Relaxed structures: Au2PbP2

Films of Au2PbP2 with (110) faces were cut to different thicknesses. Each has the bulk's composition, and bare surfaces. Indices refer to the conventional cell of the ordered crystal (Cmcm). The in-plane lattice was held at the bulk's, and all atoms relaxed.

The (110) surface of Au2PbP2 (Cmcm), 6.4 Å film, relaxed in PBE:
20
Lattice="5.9973 0 0 0 11.3341 0 0 0 19.2016" pbc="T T F"
Pb 0.191 2.834 6.811
P 3.083 0.457 7.218
P 3.083 5.21 7.218
Au 3.312 2.834 7.408
Au 0.892 0.123 8.111
Au 0.892 5.544 8.111
P 4.58 6.085 8.597
P 4.58 10.916 8.597
Au 4.462 8.501 8.744
Pb 1.54 8.501 9.224
Pb 1.184 2.834 9.978
Au 4.26 2.834 10.457
P 4.142 0.418 10.605
P 4.142 5.249 10.605
Au 1.832 5.79 11.091
Au 1.832 11.211 11.091
Au 5.41 8.501 11.793
P 5.639 6.124 11.983
P 5.639 10.877 11.983
Pb 2.534 8.501 12.39

The (110) surface of Au2PbP2 (Cmcm), 9.5 Å film, relaxed in PBE:
30
Lattice="5.9973 0 0 0 11.3341 0 0 0 22.3797" pbc="T T F"
Pb 0.219 2.834 6.923
P 3.108 0.454 7.213
P 3.108 5.213 7.213
Au 3.347 2.834 7.451
Au 0.945 0.093 8.162
Au 0.945 5.574 8.162
P 4.62 6.117 8.581
P 4.62 10.884 8.581
Au 4.482 8.501 8.804
Pb 1.59 8.501 9.268
Pb 1.112 2.834 9.969
P 4.065 0.464 10.516
Au 4.252 2.834 10.479
P 4.065 5.203 10.516
Au 1.817 0 11.19
Au 1.817 5.667 11.19
P 5.565 6.131 11.864
Au 5.378 8.501 11.901
P 5.565 10.87 11.864
Pb 2.521 8.501 12.411
Pb 2.043 2.834 13.112
Au 5.148 2.834 13.576
P 5.01 0.45 13.798
P 5.01 5.217 13.798
Au 2.688 5.76 14.217
Au 2.688 11.241 14.217
Au 0.286 8.501 14.929
P 0.525 6.121 15.166
P 0.525 10.88 15.166
Pb 3.414 8.501 15.457

The (110) surface of Au2PbP2 (Cmcm), 12.7 Å film, relaxed in PBE:
40
Lattice="5.9973 0 0 0 11.3341 0 0 0 25.5578" pbc="T T F"
Pb 0.148 2.834 6.808
P 3.071 0.459 7.231
P 3.071 5.208 7.231
Au 3.315 2.834 7.468
Au 0.888 0.079 8.124
Au 0.888 5.588 8.124
P 4.576 6.127 8.576
P 4.576 10.874 8.576
Au 4.414 8.501 8.786
Pb 1.495 8.501 9.207
Pb 1.134 2.834 9.848
P 4.069 0.465 10.529
Au 4.287 2.834 10.545
P 4.069 5.202 10.529
Au 1.842 5.674 11.236
Au 1.842 11.327 11.236
P 5.594 6.159 11.839
P 5.594 10.842 11.839
Au 5.391 8.501 11.906
Pb 2.534 8.501 12.53
Pb 2.008 2.834 13.028
P 4.945 0.492 13.718
Au 5.148 2.834 13.652
P 4.945 5.175 13.718
Au 2.699 0.007 14.322
Au 2.699 5.66 14.322
P 0.472 6.132 15.029
Au 0.254 8.501 15.013
P 0.472 10.869 15.029
Pb 3.408 8.501 15.71
Pb 3.046 2.834 16.351
Au 0.127 2.834 16.772
P 5.963 0.46 16.982
P 5.963 5.207 16.982
Au 3.653 5.746 17.434
Au 3.653 11.255 17.434
Au 1.226 8.501 18.089
P 1.47 6.126 18.326
P 1.47 10.875 18.326
Pb 4.394 8.501 18.75
